Relaxed structures: Y2Sc4AlN7

One point defect at a time was put into Y2Sc4AlN7: N vacancy (site 2 of 4); Y-on-Sc antisite (site 1 of 2); Li interstitial. The perfect cell has 42 atoms. Its lattice was held, and the atoms relaxed.

Y2Sc4AlN7 (R-3m), relaxed in r2SCAN+SOC:
{"group": "R-3m", "cell": {"a": 3.227, "c": 55.187}, "sites": [["Al", "3a", 0, 0, 0], ["N", "3b", 0, 0, 0.5], ["N", "6c", 0, 0, 0.067], ["N", "6c", 0, 0, 0.2135], ["N", "6c", 0, 0, 0.3536], ["Sc", "6c", 0, 0, 0.1433], ["Sc", "6c", 0, 0, 0.2899], ["Y", "6c", 0, 0, 0.4267]]}

A neutral N vacancy (site 2 of 4) in Y2Sc4AlN7 (R-3m), 42-atom cell, relaxed in r2SCAN:
{"group": "C2/m", "cell": {"a": 5.588, "b": 9.678, "c": 18.484, "beta": 95.78}, "sites": [["Al", "2a", 0, 0, 0], ["Al", "4g", 0, 0.333, 0], ["N", "4h", 0, 0.1668, 0.5], ["N", "4i", 0.067, 0, 0.2007], ["N", "4i", 0.1464, 0.5, 0.9393], ["N", "4i", 0.2131, 0, 0.6392], ["N", "8j", 0.0667, 0.3335, 0.2006], ["N", "8j", 0.1464, 0.1667, 0.9394], ["N", "8j", 0.2132, 0.3333, 0.6393], ["Sc", "4i", 0.1263, 0, 0.427], ["Sc", "4i", 0.2096, 0.5, 0.13], ["Sc", "8j", 0.1503, 0.3253, 0.4271], ["Sc", "8j", 0.2104, 0.1664, 0.1301], ["Y", "4i", 0.0731, 0.5, 0.7197], ["Y", "8j", 0.0739, 0.1667, 0.722]]}

A neutral N vacancy (site 2 of 4) in Y2Sc4AlN7 (R-3m), 42-atom cell, relaxed in PBEsol:
{"group": "C2/m", "cell": {"a": 5.556, "b": 9.624, "c": 18.359, "beta": 95.79}, "sites": [["Al", "2a", 0, 0, 0], ["Al", "4g", 0, 0.3331, 0], ["N", "4h", 0, 0.1668, 0.5], ["N", "4i", 0.0671, 0, 0.2007], ["N", "4i", 0.1463, 0.5, 0.9391], ["N", "4i", 0.2128, 0, 0.6389], ["N", "8j", 0.0666, 0.3335, 0.2007], ["N", "8j", 0.1463, 0.1667, 0.9391], ["N", "8j", 0.2132, 0.3332, 0.639], ["Sc", "4i", 0.1257, 0, 0.4269], ["Sc", "4i", 0.2097, 0.5, 0.1301], ["Sc", "8j", 0.1505, 0.3251, 0.427], ["Sc", "8j", 0.2105, 0.1664, 0.1301], ["Y", "4i", 0.0732, 0.5, 0.7198], ["Y", "8j", 0.0739, 0.1667, 0.722]]}

A neutral N vacancy (site 2 of 4) in Y2Sc4AlN7 (R-3m), 42-atom cell, relaxed in r2SCAN+SOC:
{"group": "C2/m", "cell": {"a": 5.589, "b": 9.68, "c": 18.49, "beta": 95.78}, "sites": [["Al", "2a", 0, 0, 0], ["Al", "4g", 0, 0.333, 0], ["N", "4h", 0, 0.1668, 0.5], ["N", "4i", 0.067, 0, 0.2007], ["N", "4i", 0.1464, 0.5, 0.9393], ["N", "4i", 0.2131, 0, 0.6392], ["N", "8j", 0.0667, 0.3335, 0.2006], ["N", "8j", 0.1464, 0.1667, 0.9394], ["N", "8j", 0.2132, 0.3333, 0.6393], ["Sc", "4i", 0.1262, 0, 0.427], ["Sc", "4i", 0.2096, 0.5, 0.13], ["Sc", "8j", 0.1503, 0.3253, 0.4271], ["Sc", "8j", 0.2104, 0.1664, 0.1301], ["Y", "4i", 0.0731, 0.5, 0.7197], ["Y", "8j", 0.0739, 0.1667, 0.722]]}

A neutral Y-on-Sc antisite (site 1 of 2) in Y2Sc4AlN7 (R-3m), 42-atom cell, relaxed in r2SCAN:
42
Lattice="0 -5.5877 0 -4.8391 -2.7939 0 0 1.8626 -18.3896" pbc="T T T"
Al -3.226 -3.725 -18.382
Al 0 -3.725 -18.381
Al -1.613 -0.931 -18.382
N -1.613 -4.656 -17.271
N -3.226 -1.863 -17.271
N 0 -1.863 -17.271
Sc -3.226 -5.588 -16
Sc -1.613 -2.794 -16
Sc 0 0 -16.001
N -3.226 -3.725 -14.712
N 0 -3.725 -14.712
N -1.613 -0.931 -14.712
Y -1.612 -4.657 -13.262
Y -3.227 -1.863 -13.262
Y 0 -1.861 -13.262
N -3.226 -5.588 -11.811
N -1.613 -2.794 -11.811
N 0 0 -11.806
Sc -3.216 -3.731 -10.526
Sc 0 -3.713 -10.526
Sc -1.624 -0.937 -10.526
N -1.663 -4.628 -9.241
N 0 -1.92 -9.241
N -3.176 -1.834 -9.241
Sc -3.226 -5.588 -7.903
Sc -1.613 -2.794 -7.903
Y 0 0 -7.913
N -3.183 -3.75 -6.565
N 0 -3.676 -6.565
N -1.656 -0.956 -6.565
Y -1.614 -4.656 -5.111
Y -3.225 -1.862 -5.111
Y 0 -1.864 -5.111
N -3.226 -5.588 -3.662
N -1.613 -2.794 -3.662
N 0 0 -3.658
Sc -3.226 -3.725 -2.373
Sc 0 -3.725 -2.373
Sc -1.613 -0.931 -2.373
N -1.613 -4.656 -1.102
N -3.226 -1.863 -1.102
N 0 -1.863 -1.102

A neutral Y-on-Sc antisite (site 1 of 2) in Y2Sc4AlN7 (R-3m), 42-atom cell, relaxed in PBEsol:
42
Lattice="0 -5.5563 0 -4.8119 -2.7782 0 0 1.8521 -18.2652" pbc="T T T"
Al -3.208 -3.704 -18.257
Al 0 -3.704 -18.257
Al -1.604 -0.926 -18.257
N -1.604 -4.63 -17.148
N -3.208 -1.852 -17.148
N 0 -1.852 -17.148
Sc -3.208 -5.556 -15.89
Sc -1.604 -2.778 -15.89
Sc 0 0 -15.89
N -3.208 -3.704 -14.612
N 0 -3.704 -14.612
N -1.604 -0.926 -14.612
Y -1.603 -4.631 -13.17
Y -3.209 -1.853 -13.17
Y 0 -1.851 -13.17
N -3.208 -5.556 -11.728
N -1.604 -2.778 -11.728
N 0 0 -11.723
Sc -3.199 -3.709 -10.454
Sc 0 -3.694 -10.454
Sc -1.613 -0.931 -10.454
N -1.653 -4.602 -9.18
N 0 -1.908 -9.18
N -3.159 -1.824 -9.18
Sc -3.208 -5.556 -7.851
Sc -1.604 -2.778 -7.851
Y 0 0 -7.86
N -3.165 -3.729 -6.524
N 0 -3.655 -6.524
N -1.647 -0.951 -6.524
Y -1.604 -4.63 -5.078
Y -3.208 -1.852 -5.078
Y 0 -1.852 -5.078
N -3.208 -5.556 -3.637
N -1.604 -2.778 -3.637
N 0 0 -3.633
Sc -3.208 -3.704 -2.359
Sc 0 -3.704 -2.359
Sc -1.604 -0.926 -2.359
N -1.604 -4.63 -1.1
N -3.208 -1.852 -1.1
N 0 -1.852 -1.1

A neutral Y-on-Sc antisite (site 1 of 2) in Y2Sc4AlN7 (R-3m), 42-atom cell, relaxed in r2SCAN+SOC:
42
Lattice="0 -5.589 0 -4.8402 -2.7945 0 0 1.863 -18.3956" pbc="T T T"
Al -3.227 -3.726 -18.388
Al 0 -3.726 -18.387
Al -1.614 -0.932 -18.388
N -1.613 -4.657 -17.276
N -3.227 -1.863 -17.276
N 0 -1.863 -17.276
Sc -3.227 -5.589 -16.005
Sc -1.613 -2.794 -16.005
Sc 0 0 -16.006
N -3.227 -3.726 -14.717
N 0 -3.726 -14.717
N -1.614 -0.932 -14.717
Y -1.612 -4.658 -13.266
Y -3.228 -1.864 -13.266
Y 0 -1.861 -13.266
N -3.227 -5.589 -11.815
N -1.613 -2.794 -11.815
N 0 0 -11.81
Sc -3.216 -3.732 -10.53
Sc 0 -3.714 -10.53
Sc -1.624 -0.938 -10.53
N -1.663 -4.629 -9.244
N 0 -1.921 -9.244
N -3.177 -1.834 -9.244
Sc -3.227 -5.589 -7.905
Sc -1.613 -2.795 -7.905
Y 0 0 -7.915
N -3.184 -3.751 -6.567
N 0 -3.677 -6.567
N -1.656 -0.956 -6.567
Y -1.615 -4.657 -5.113
Y -3.226 -1.862 -5.113
Y 0 -1.864 -5.113
N -3.227 -5.589 -3.663
N -1.613 -2.795 -3.663
N 0 0 -3.66
Sc -3.227 -3.726 -2.374
Sc 0 -3.726 -2.374
Sc -1.613 -0.931 -2.374
N -1.613 -4.658 -1.102
N -3.227 -1.863 -1.102
N 0 -1.863 -1.102

A neutral Li interstitial in Y2Sc4AlN7 (R-3m), 42-atom cell, relaxed in r2SCAN:
43
Lattice="0 -5.5877 0 -4.8391 -2.7939 0 0 1.8626 -18.3896" pbc="T T T"
N -4.801 -4.635 -17.268
N -1.576 -4.635 -17.268
N -3.189 -1.841 -17.257
Sc -3.189 -5.354 -16.037
Sc -1.392 -2.878 -16.038
Sc -0.146 -0.084 -16.038
Li -3.189 -1.841 -15.307
N -4.766 -6.519 -14.712
N -3.189 -3.662 -14.712
N -1.611 -0.931 -14.712
Y -4.802 -4.634 -13.197
Y -1.575 -4.634 -13.197
Y -3.189 -1.84 -12.994
N -3.189 -5.549 -11.745
N -4.816 -2.78 -11.746
N -1.561 -2.78 -11.746
Sc -4.815 -6.49 -10.413
Sc -3.189 -3.719 -10.413
Sc -1.562 -0.902 -10.413
N -4.802 -4.635 -9.17
N -1.575 -4.635 -9.17
N -3.189 -1.841 -9.166
Sc -3.189 -5.57 -7.873
Sc -4.798 -2.77 -7.873
Sc -1.579 -2.77 -7.873
N -4.802 -6.497 -6.592
N -3.189 -3.703 -6.592
N -1.575 -0.91 -6.592
Y -4.803 -4.636 -5.159
Y -1.574 -4.636 -5.159
Y -3.189 -1.839 -5.157
N -3.189 -5.568 -3.667
N -4.803 -2.771 -3.667
N -1.574 -2.771 -3.667
Sc -3.189 -3.704 -2.462
Sc -4.802 -6.498 -2.413
Sc -1.575 -0.91 -2.413
N -4.787 -4.626 -1.093
N -1.59 -4.626 -1.093
N -3.189 -1.857 -1.093
Al -3.189 -5.475 -0.045
Al -4.722 -2.818 -0.046
Al -1.655 -2.818 -0.046

A neutral Li interstitial in Y2Sc4AlN7 (R-3m), 42-atom cell, relaxed in PBEsol:
43
Lattice="0 -5.5563 0 -4.8119 -2.7782 0 0 1.8521 -18.2652" pbc="T T T"
N -4.775 -4.609 -17.152
N -1.567 -4.609 -17.152
N -3.171 -1.831 -17.133
Sc -3.171 -5.328 -15.927
Sc -1.387 -2.86 -15.929
Sc -0.142 -0.082 -15.929
Li -3.171 -1.831 -15.196
N -4.741 -6.481 -14.608
N -3.171 -3.645 -14.608
N -1.6 -0.924 -14.608
Y -4.774 -4.608 -13.104
Y -1.567 -4.608 -13.104
Y -3.171 -1.829 -12.903
N -3.171 -5.517 -11.659
N -4.79 -2.765 -11.66
N -1.552 -2.765 -11.66
Sc -4.787 -6.453 -10.34
Sc -3.171 -3.696 -10.34
Sc -1.554 -0.897 -10.34
N -4.775 -4.608 -9.107
N -1.567 -4.608 -9.107
N -3.171 -1.831 -9.103
Sc -3.171 -5.538 -7.82
Sc -4.771 -2.755 -7.82
Sc -1.57 -2.755 -7.82
N -4.775 -6.461 -6.552
N -3.171 -3.683 -6.552
N -1.567 -0.904 -6.552
Y -4.776 -4.61 -5.126
Y -1.565 -4.61 -5.126
Y -3.171 -1.83 -5.125
N -3.171 -5.535 -3.645
N -4.775 -2.756 -3.645
N -1.566 -2.756 -3.645
Sc -4.775 -6.461 -2.402
Sc -3.171 -3.684 -2.444
Sc -1.567 -0.905 -2.402
N -4.766 -4.604 -1.094
N -1.575 -4.604 -1.094
N -3.171 -1.841 -1.094
Al -3.171 -5.457 -0.047
Al -4.707 -2.796 -0.047
Al -1.635 -2.796 -0.047

A neutral Li interstitial in Y2Sc4AlN7 (R-3m), 42-atom cell, relaxed in r2SCAN+SOC:
43
Lattice="0 -5.589 0 -4.8402 -2.7945 0 0 1.863 -18.3956" pbc="T T T"
N -4.802 -4.636 -17.273
N -1.576 -4.636 -17.273
N -3.189 -1.842 -17.263
Sc -3.189 -5.355 -16.042
Sc -1.392 -2.879 -16.043
Sc -0.146 -0.084 -16.043
Li -3.189 -1.842 -15.312
N -4.767 -6.52 -14.716
N -3.189 -3.663 -14.716
N -1.612 -0.931 -14.716
Y -4.803 -4.635 -13.201
Y -1.576 -4.635 -13.201
Y -3.189 -1.841 -12.998
N -3.189 -5.55 -11.749
N -4.817 -2.781 -11.75
N -1.561 -2.781 -11.75
Sc -4.816 -6.491 -10.416
Sc -3.189 -3.719 -10.416
Sc -1.563 -0.902 -10.416
N -4.803 -4.636 -9.173
N -1.576 -4.636 -9.173
N -3.189 -1.841 -9.169
Sc -3.189 -5.571 -7.875
Sc -4.799 -2.771 -7.875
Sc -1.58 -2.771 -7.875
N -4.803 -6.499 -6.594
N -3.189 -3.704 -6.595
N -1.576 -0.91 -6.594
Y -4.805 -4.637 -5.161
Y -1.574 -4.637 -5.161
Y -3.189 -1.84 -5.159
N -3.189 -5.569 -3.668
N -4.804 -2.772 -3.668
N -1.575 -2.772 -3.668
Sc -3.189 -3.705 -2.463
Sc -4.803 -6.499 -2.414
Sc -1.576 -0.91 -2.414
N -4.788 -4.627 -1.094
N -1.59 -4.627 -1.094
N -3.189 -1.858 -1.094
Al -3.189 -5.476 -0.046
Al -4.722 -2.819 -0.046
Al -1.656 -2.819 -0.046
